Computed properties of Mn5CdS (P4/mmm)

This crystal was derived from Mn5CdSe (P4/mmm; itself made from Pd5ZnSe by substitution) by replacing Se by S.

We optimised the atoms and lattice with plane-wave PBEsol in VASP, keeping the symmetry. We then ran r2SCAN (VASP) on the result. For comparison we relaxed it with the machine-learned potential MACE-MPA-0.

Computing times, on virtual CPUs of a shared server
Method | k-points | One run
PBEsol (VASP) | 9×9×3 | 2.7 min on 12 CPUs
r2SCAN (VASP) | 9×9×3 | 9.8 min on 8 CPUs
MACE-MPA-0 | n/a | under 1 s on 1 CPU
One run is the wall time to compute the 14-atom cell from scratch, at fixed geometry with those k-points, plus any analysis of its bands, orbitals and charges, which differs between methods.

The density of states is a broadened average over interpolated bands, and can be 20% or more from the value at the Fermi level itself. The formation energy's elemental references include antiferromagnetic fcc Mn and the S8 molecule. Bulk Mn5CdS was computed with one antiparallel order, which can lower its symmetry. At its relaxed geometry under PBEsol, the parallel order ends about 145 meV per magnetic atom higher, and no other order was tried.

data_Mn5CdS
_symmetry_space_group_name_H-M 'P4/mmm'
_symmetry_Int_Tables_number 123
_cell_length_a 3.752
_cell_length_b 3.752
_cell_length_c 6.508
_cell_angle_alpha 90
_cell_angle_beta 90
_cell_angle_gamma 90
loop_
_atom_site_label
_atom_site_fract_x
_atom_site_fract_y
_atom_site_fract_z
Mn1 0 0.5 0.2994
Mn2 0 0 0
S1 0 0 0.5
Cd1 0.5 0.5 0

Method | Formation energy (eV/atom) | Volume per atom (Å³) | Bulk modulus (GPa) | Density of states within 0.4 eV of E_F (states/eV per atom)
PBEsol | 0.124 | 13.09 | n/a | 0.80
MACE-MPA-0 | 0.134 | 13.89 | 86 | n/a
r2SCAN | n/a | n/a | n/a | 0.60

It has no band gap in PBEsol, and the states at the Fermi level are mainly Mn d.

At 0 K, MACE-MPA-0 finds it unstable, with imaginary vibration in a supercell of 56 atoms (down to 36i cm⁻¹). In PBEsol it is unstable against its elements.